Relaxed structures: AgIn2

Hydrostatic pressure was applied to AgIn2. The atoms and the lattice relaxed at each pressure.

AgIn2 (I4/mcm), relaxed in BEEF-vdW (VASP):
{"group": "I4/mcm", "cell": {"a": 7.06, "c": 5.914}, "sites": [["Ag", "4a", 0, 0, 0.25], ["In", "8h", 0.1551, 0.3449, 0.5]]}

AgIn2 (I4/mcm), at 0.5 GPa, relaxed in r2SCAN (our DFT code):
{"group": "I4/mcm", "cell": {"a": 6.836, "c": 5.718}, "sites": [["Ag", "4a", 0, 0, 0.25], ["In", "8h", 0.1551, 0.3449, 0.5]]}

AgIn2 (I4/mcm), at 0.5 GPa, relaxed in PBEsol (our DFT code):
{"group": "I4/mcm", "cell": {"a": 6.776, "c": 5.65}, "sites": [["Ag", "4a", 0, 0, 0.25], ["In", "8h", 0.1551, 0.3449, 0]]}

AgIn2 (I4/mcm), at 0.5 GPa, relaxed in vdW-DF-cx (VASP):
{"group": "I4/mcm", "cell": {"a": 6.797, "c": 5.674}, "sites": [["Ag", "4a", 0, 0, 0.25], ["In", "8h", 0.155, 0.345, 0.5]]}

AgIn2 (I4/mcm), at 0.5 GPa, relaxed in HISS (our DFT code):
{"group": "I4/mcm", "cell": {"a": 6.913, "c": 5.584}, "sites": [["Ag", "4a", 0, 0, 0.25], ["In", "8h", 0.1552, 0.3448, 0]]}

AgIn2 (I4/mcm), at 0.5 GPa, relaxed in HSE06 (our DFT code):
{"group": "I4/mcm", "cell": {"a": 6.938, "c": 5.605}, "sites": [["Ag", "4a", 0, 0, 0.25], ["In", "8h", 0.1552, 0.3448, 0]]}

AgIn2 (I4/mcm), at 1 GPa, relaxed in r2SCAN (our DFT code):
{"group": "I4/mcm", "cell": {"a": 6.82, "c": 5.701}, "sites": [["Ag", "4a", 0, 0, 0.25], ["In", "8h", 0.155, 0.345, 0.5]]}

AgIn2 (I4/mcm), at 1 GPa, relaxed in vdW-DF-cx (VASP):
{"group": "I4/mcm", "cell": {"a": 6.782, "c": 5.658}, "sites": [["Ag", "4a", 0, 0, 0.25], ["In", "8h", 0.1549, 0.3451, 0]]}

AgIn2 (I4/mcm), at 1 GPa, relaxed in HISS (our DFT code):
{"group": "I4/mcm", "cell": {"a": 6.893, "c": 5.571}, "sites": [["Ag", "4a", 0, 0, 0.25], ["In", "8h", 0.1551, 0.3449, 0]]}

AgIn2 (I4/mcm), at 1 GPa, relaxed in HSE06 (our DFT code):
{"group": "I4/mcm", "cell": {"a": 6.918, "c": 5.59}, "sites": [["Ag", "4a", 0, 0, 0.25], ["In", "8h", 0.1551, 0.3449, 0]]}

AgIn2 (I4/mcm), at 2 GPa, relaxed in r2SCAN (our DFT code):
{"group": "I4/mcm", "cell": {"a": 6.789, "c": 5.67}, "sites": [["Ag", "4a", 0, 0, 0.25], ["In", "8h", 0.1548, 0.3452, 0]]}

AgIn2 (I4/mcm), at 2 GPa, relaxed in vdW-DF-cx (VASP):
{"group": "I4/mcm", "cell": {"a": 6.753, "c": 5.627}, "sites": [["Ag", "4a", 0, 0, 0.25], ["In", "8h", 0.1547, 0.3453, 0.5]]}

AgIn2 (I4/mcm), at 2 GPa, relaxed in BEEF-vdW (VASP):
{"group": "I4/mcm", "cell": {"a": 6.958, "c": 5.819}, "sites": [["Ag", "4a", 0, 0, 0.25], ["In", "8h", 0.1547, 0.3453, 0]]}

AgIn2 (I4/mcm), at 2 GPa, relaxed in HISS (our DFT code):
{"group": "I4/mcm", "cell": {"a": 6.859, "c": 5.545}, "sites": [["Ag", "4a", 0, 0, 0.25], ["In", "8h", 0.1551, 0.3449, 0]]}

AgIn2 (I4/mcm), at 2 GPa, relaxed in HSE06 (our DFT code):
{"group": "I4/mcm", "cell": {"a": 6.882, "c": 5.562}, "sites": [["Ag", "4a", 0, 0, 0.25], ["In", "8h", 0.1551, 0.3449, 0]]}
